Na2H4InO4I (P4/nmm)

This crystal was modelled from Na2H4AlO4Cl (P4/nmm) by replacing Al by B, then replacing B by In, then replacing Cl by I.

Method
Structure relaxed by HSE06 in the program VASP. Also run on that structure: G0W0@r2SCAN (VASP).

Computing times, on virtual CPUs of a shared AMD EPYC server
Method | k-points | One run
HSE06 (VASP) | 2×2×3 | 4.3 min on 16 CPUs
r2SCAN (VASP) | 3×3×4 | 4 min on 2 CPUs
SCAN (VASP) | 3×3×4 | 8.4 min on 2 CPUs
DD-RSH-CAM (VASP) | 2×2×2 | 4.1 min on 6 CPUs
G0W0@r2SCAN (VASP) | 2×2×2 | 8.3 min on 16 CPUs
evGW0@PBEsol (VASP) | 1×1×2 | 5.8 min on 8 CPUs
One run is the wall time to compute the 24-atom cell from scratch, at fixed geometry with those k-points, plus any analysis of its bands, orbitals and charges, which differs between methods. One run of DD-RSH-CAM (VASP) leaves out the run for its permittivity. Semilocal runs correct the energies, forces and stresses of HSE06 (VASP) for a coarse k-mesh, and a single run's time leaves them out.

The G0W0@r2SCAN gap is rough, as its basis and k-mesh aren't fully converged. Spin-orbit coupling is left out of the properties listed below, though the crystal holds I. The formation energy's elemental references include the I2 molecule. The HSE06 k-mesh is coarse, which can put its gap about 0.05 eV off.

Structure
The crystal is tetragonal (P4/nmm). Its primitive cell in extended XYZ format, in Å:
24
Lattice="8.0676 0 0 0 8.0676 0 0 0 5.4529" pbc="T T T"
H 1.664 4.034 0.8
H 6.403 4.034 0.8
H 5.698 0 4.653
H 2.37 0 4.653
H 4.034 6.403 4.653
H 4.034 1.664 4.653
H 0 2.37 0.8
H 0 5.698 0.8
O 2.467 4.034 1.34
O 5.601 4.034 1.34
O 6.501 0 4.113
O 1.567 0 4.113
O 4.034 5.601 4.113
O 4.034 2.467 4.113
O 0 1.567 1.34
O 0 6.501 1.34
Na 2.017 2.017 2.726
Na 6.051 6.051 2.726
Na 2.017 6.051 2.726
Na 6.051 2.017 2.726
In 4.034 4.034 0
In 0 0 0
I 0 4.034 4.236
I 4.034 0 1.217

Properties
Method | Band gap (eV) | Formation energy (eV/atom) | Volume per atom (Å³) | Harmonic-mean electron mass (m_e)
HSE06 | 4.42 | −1.335 | 14.79 | 0.391
G0W0@r2SCAN | 5.73 | n/a | n/a | n/a

In HSE06 the gap is direct; the valence edge is mainly I p and O p. The self-consistent evGW0@PBEsol in the program VASP gives a band gap of 5.66 eV. GAM typically makes a semiconductor's gap 0.7 eV too narrow. GAM in the program VASP disagrees on the band gap, giving 2.87 eV. LDA in the program GPAW disagrees on the band gap, giving 2.95 eV.

Stability
At 0 K, the machine-learned potential SevenNet-l3i5+D3(BJ) finds no imaginary vibration in a supercell of 48 atoms.